Relaxed structures: Cr4GaAlC2

Biaxial strain was applied to Cr4GaAlC2 in the (0001) plane. Positive strain is tensile. The atoms and the rest of the lattice relaxed, so that the only stress is the imposed one.

Cr4GaAlC2 (P-6m2), -1% biaxial strain in the (0001) plane, relaxed in PBE (VASP):
{"group": "P-6m2", "cell": {"a": 2.824, "c": 12.701}, "sites": [["Al", "1b", 0, 0, 0.5], ["C", "2i", "2/3", "1/3", 0.2491], ["Cr", "2g", 0, 0, 0.1642], ["Cr", "2h", "1/3", "2/3", 0.3341], ["Ga", "1c", "1/3", "2/3", 0]]}

Cr4GaAlC2 (P-6m2), -0.5% biaxial strain in the (0001) plane, relaxed in PBE (VASP):
{"group": "P-6m2", "cell": {"a": 2.838, "c": 12.659}, "sites": [["Al", "1b", 0, 0, 0.5], ["C", "2i", "2/3", "1/3", 0.2491], ["Cr", "2g", 0, 0, 0.1643], ["Cr", "2h", "1/3", "2/3", 0.3338], ["Ga", "1c", "1/3", "2/3", 0]]}

Cr4GaAlC2 (P-6m2), +0.5% biaxial strain in the (0001) plane, relaxed in PBE (VASP):
{"group": "P-6m2", "cell": {"a": 2.867, "c": 12.575}, "sites": [["Al", "1b", 0, 0, 0.5], ["C", "2i", "2/3", "1/3", 0.2489], ["Cr", "2g", 0, 0, 0.1647], ["Cr", "2h", "1/3", "2/3", 0.3331], ["Ga", "1c", "1/3", "2/3", 0]]}

Cr4GaAlC2 (P-6m2), +1% biaxial strain in the (0001) plane, relaxed in PBE (VASP):
{"group": "P-6m2", "cell": {"a": 2.881, "c": 12.532}, "sites": [["Al", "1b", 0, 0, 0.5], ["C", "2i", "2/3", "1/3", 0.2489], ["Cr", "2g", 0, 0, 0.1648], ["Cr", "2h", "1/3", "2/3", 0.3328], ["Ga", "1c", "1/3", "2/3", 0]]}

Cr4GaAlC2 (P-6m2), +1% biaxial strain in the (0001) plane, other dimensions held, relaxed in PBE (VASP):
{"group": "P-6m2", "cell": {"a": 2.881, "c": 12.617}, "sites": [["Al", "1b", 0, 0, 0.5], ["C", "2i", "2/3", "1/3", 0.2489], ["Cr", "2g", 0, 0, 0.1651], ["Cr", "2h", "1/3", "2/3", 0.3326], ["Ga", "1c", "1/3", "2/3", 0]]}
